Orthorhombic InB2Sb3 from first principles

InB2Sb3 was modelled from AlB2N3 (Fmm2; itself made from BN by substitution) by replacing Al by In, then replacing N by Sb.

rev-vdW-DF2: plane-wave DFT (VASP), gave the structure

Computing times, on virtual CPUs of a shared server
Method | k-points | One run
rev-vdW-DF2 (VASP) | 8×8×8 | 4.4 min on 12 CPUs
r2SCAN (VASP) | 8×8×8 | 11 min on 2 CPUs
One run is the wall time to compute the 6-atom cell from scratch, at fixed geometry with those k-points, plus any analysis of its bands, orbitals and charges, which differs between methods.

The cell's proportions changed by 94% as it relaxed. A machine-learned potential finds that this structure, once disturbed, distorts and gains at least 402 meV per atom. The density of states is a broadened average over interpolated bands, and can be 20% or more from the value at the Fermi level itself.

data_InB2Sb3
_symmetry_space_group_name_H-M 'Fmm2'
_symmetry_Int_Tables_number 42
_cell_length_a 5.705
_cell_length_b 14.878
_cell_length_c 6.151
_cell_angle_alpha 90
_cell_angle_beta 90
_cell_angle_gamma 90
loop_
_atom_site_label
_atom_site_fract_x
_atom_site_fract_y
_atom_site_fract_z
B1 0 0.3314 0.3831
Sb1 0 0.313 0.0118
Sb2 0 0 0.8692
In1 0 0 0.3411

Property | rev-vdW-DF2
Formation energy (eV/atom) | 0.762
Volume per atom (Å³) | 21.75
Density of states at E_F (states/eV per atom) | 0.37

It has no band gap in rev-vdW-DF2, and the states at the Fermi level are mainly Sb p and B p. With 11×11×11 k-points in place of 8×8×8, rev-vdW-DF2 gives a density of states at E_F of 0.40 states/eV per atom.

In rev-vdW-DF2 it is unstable against its elements.